Relaxed structures: Bi2SeO5

In Bi2SeO5, one Bi atom in 8 (3-fold site) was replaced by Ge or Hf. All runs used one cell of 32 atoms, in which the atoms and the lattice relaxed.

Bi2SeO5 (Aem2), relaxed in rev-vdW-DF2 (VASP):
{"group": "Aem2", "cell": {"a": 11.351, "b": 16.404, "c": 5.525}, "sites": [["Bi", "4c", 0.1234, 0.25, 0.0039], ["Bi", "4c", 0.3832, 0.25, 0.4844], ["Bi", "8d", 0.3875, 0.085, 0.0117], ["O", "4b", 0.5, 0, 0.2322], ["O", "4c", 0.2983, 0.25, 0.1131], ["O", "8d", 0.0723, 0.148, 0.3021], ["O", "8d", 0.2045, 0.1561, 0.7154], ["O", "8d", 0.261, 0.0495, 0.3795], ["O", "8d", 0.4917, 0.1628, 0.2781], ["Se", "8d", 0.1364, 0.0859, 0.5202]]}

Ge substituting for Bi (3-fold site) in Bi2SeO5 (Aem2), 1 in 8, spin-polarized, relaxed in rev-vdW-DF2 (VASP):
32
Lattice="-0.0133 0 -5.4997 0.0067 -8.1322 2.7499 -11.394 0 -0.028" pbc="T T T"
O -2.903 -0.736 -4.786
O -5.412 -2.669 -4.477
O -0.819 -2.431 -4.41
O -5.662 -0.024 -4.002
O -9.08 -2.501 -3.947
O -3.393 -4.066 -3.437
Se -9.882 -6.755 -2.859
Se -9.882 -1.377 -2.859
Bi -4.383 -6.747 -2.798
Bi -4.383 -1.385 -2.798
Bi -7.139 -4.066 -2.715
Bi -1.393 -4.066 -2.718
O -8.526 -7.364 -2.001
O -8.526 -0.768 -2.001
O -5.955 -5.574 -1.755
O -5.955 -2.558 -1.755
O -10.632 -5.669 -1.71
O -10.632 -2.463 -1.71
O -2.367 -5.585 -1.162
O -2.367 -2.547 -1.162
O -8.032 -4.066 -0.695
Bi -6.929 -6.718 -0.135
Se -1.54 -6.731 -0.113
Bi -6.929 -1.415 -0.135
Se -1.54 -1.402 -0.113
Bi -10.021 -4.066 -0.029
Ge -4.332 -4.066 0.488
O -2.89 -7.397 0.714
O -5.398 -5.463 1.022
O -0.806 -5.701 1.09
O -5.649 -8.108 1.497
O -9.067 -5.632 1.553

Ge substituting for Bi (3-fold site) in Bi2SeO5 (Aem2), 1 in 8, spin-polarized, relaxed in r2SCAN+rVV10 (VASP):
32
Lattice="-0.0068 0 -5.4463 0.0034 -8.0556 2.7232 -11.3502 0 -0.0144" pbc="T T T"
O -2.956 -0.777 -4.785
O -5.395 -2.643 -4.396
O -0.853 -2.384 -4.361
O -9.094 -2.472 -3.926
O -5.638 -0.022 -3.946
O -3.359 -4.028 -3.386
Se -9.818 -6.704 -2.822
Se -9.818 -1.352 -2.822
Bi -4.365 -6.687 -2.745
Bi -7.115 -4.028 -2.654
Bi -1.36 -4.028 -2.696
Bi -4.365 -1.369 -2.745
O -8.42 -7.248 -2.026
O -8.42 -0.808 -2.026
O -10.544 -5.643 -1.678
O -5.919 -5.508 -1.699
O -5.919 -2.548 -1.699
O -10.544 -2.413 -1.678
O -2.3 -5.543 -1.18
O -2.3 -2.513 -1.18
O -8.01 -4.028 -0.654
Bi -6.903 -6.658 -0.108
Se -1.557 -6.682 -0.109
Bi -6.903 -1.398 -0.108
Se -1.557 -1.374 -0.109
Bi -9.999 -4.028 -0.015
Ge -4.332 -4.028 0.519
O -2.949 -7.279 0.661
O -5.389 -5.413 1.05
O -0.846 -5.671 1.085
O -5.631 -8.034 1.5
O -9.088 -5.584 1.52

Hf substituting for Bi (3-fold site) in Bi2SeO5 (Aem2), 1 in 8, relaxed in rev-vdW-DF2 (VASP):
32
Lattice="0.008 0 -5.5267 -0.004 -8.1724 2.7633 -11.0082 0 0.0195" pbc="T T T"
O -2.75 -0.535 -4.696
O -0.727 -2.278 -4.459
O -5.352 -2.712 -4.299
O -8.743 -2.488 -4.026
O -3.101 -4.086 -3.776
Bi -1.12 -4.086 -3.004
Se -9.507 -6.828 -2.931
Se -9.507 -1.344 -2.931
Bi -4.182 -6.763 -2.824
Bi -4.182 -1.41 -2.824
Bi -6.752 -4.086 -2.615
O -8.066 -7.336 -2.118
O -8.066 -0.836 -2.118
O -10.283 -5.777 -1.771
O -10.283 -2.395 -1.771
O -5.415 -5.386 -1.409
O -5.415 -2.787 -1.409
O -5.457 -8.153 -1.309
O -5.457 -0.02 -1.309
O -2.768 -5.505 -0.762
O -2.768 -2.667 -0.762
O -7.743 -4.086 -0.609
Se -1.661 -6.732 -0.15
Se -1.661 -1.441 -0.15
Bi -6.723 -6.775 -0.033
Bi -9.762 -4.086 -0.009
Bi -6.723 -1.398 -0.033
Hf -4.283 -4.086 0.077
O -2.758 -7.637 0.831
O -0.735 -5.895 1.068
O -5.36 -5.46 1.228
O -8.751 -5.684 1.5

Hf substituting for Bi (3-fold site) in Bi2SeO5 (Aem2), 1 in 8, relaxed in r2SCAN+rVV10 (VASP):
32
Lattice="0.0021 0 -5.4776 -0.001 -8.1203 2.7388 -10.9374 0 0.0076" pbc="T T T"
O -2.802 -0.529 -4.699
O -0.79 -2.181 -4.358
O -5.332 -2.693 -4.243
O -8.773 -2.438 -4.087
O -3.08 -4.06 -3.721
Bi -1.083 -4.06 -2.999
Se -9.408 -6.788 -2.92
Se -9.408 -1.332 -2.92
Bi -4.155 -6.719 -2.793
Bi -4.155 -1.401 -2.793
Bi -6.719 -4.06 -2.559
O -7.905 -7.179 -2.198
O -7.905 -0.941 -2.198
O -10.15 -5.739 -1.783
O -10.15 -2.381 -1.783
O -5.391 -5.351 -1.382
O -5.391 -2.769 -1.382
O -5.405 -8.093 -1.294
O -5.405 -0.027 -1.294
O -2.747 -5.462 -0.726
O -2.747 -2.659 -0.726
O -7.701 -4.06 -0.571
Se -1.68 -6.692 -0.134
Se -1.68 -1.428 -0.134
Bi -6.666 -6.737 -0.025
Bi -9.724 -4.06 -0.026
Bi -6.666 -1.384 -0.025
Hf -4.256 -4.06 0.098
O -2.804 -7.592 0.779
O -0.792 -5.939 1.12
O -5.335 -5.427 1.235
O -8.775 -5.682 1.391
